Crystal record: MgInF6 (Fm-3m)

This crystal was modelled from CaInF6 (Fm-3m) by replacing Ca by Mg.

Structure relaxed by r2SCAN in our DFT code. Relaxed separately: the hybrid HSE06 (our DFT code), PBEsol (our DFT code) and the machine-learned potential PET-MAD-S 1.6.

Computing times, on virtual CPUs of a shared AMD EPYC server
Method | k-points | One run
r2SCAN (our DFT code) | 8×8×8 | 27 s on 1 CPU
PBEsol (our DFT code) | 8×8×8 | 16 s on 1 CPU
MGGAC (VASP) | 8×8×8 | not given
r2SCAN+D3(BJ) (GPAW) | 8×8×8 | not given
HSE06 (our DFT code) | 7×7×7 | 28 s on 6 CPUs
PET-MAD-S 1.6 | n/a | under 1 s on 1 CPU
One run is the wall time to compute the 8-atom cell from scratch, at fixed geometry with those k-points, plus any analysis of its bands, orbitals and charges, which differs between methods.

HSE06 tends to make a metal's bands too wide and its moments too large, so a GGA is often nearer to measurement. The density of states is a broadened average over interpolated bands, and can be 20% or more from the value at the Fermi level itself.

The crystal is cubic (Fm-3m). Its primitive cell in fractional coordinates:
a, b, c = 5.699, 5.699, 5.699 Å; α, β, γ = 60°, 60°, 60°
F 0.7567 0.2433 0.2433
F 0.2433 0.7567 0.7567
F 0.2433 0.7567 0.2433
F 0.7567 0.2433 0.7567
F 0.2433 0.2433 0.7567
F 0.7567 0.7567 0.2433
Mg 0 0 0
In 0.5 0.5 0.5

At 0 K, r2SCAN finds no imaginary vibration at the zone centre, though local-orbital LDA in the program SIESTA finds a vibration that is very soft or unstable.

Property | r2SCAN | HSE06 | PBEsol | PET-MAD-S 1.6
Formation energy (eV/atom) | −2.669 | −2.419 | −2.442 | −2.732
Volume per atom (Å³) | 16.36 | 16.48 | 16.51 | 16.37
Bulk modulus (GPa) | n/a | 71 | 68 | 73
Density of states at E_F (states/eV per atom) | 1.30 | 0.99 | 1.29 | n/a
Shear modulus (GPa) | n/a | 20 | 22 | 27
Highest phonon at Γ (cm⁻¹) | 573 | 570 | 557 | 566

It has no band gap in r2SCAN, and the states at the Fermi level are mainly F p. It has none in HSE06 either.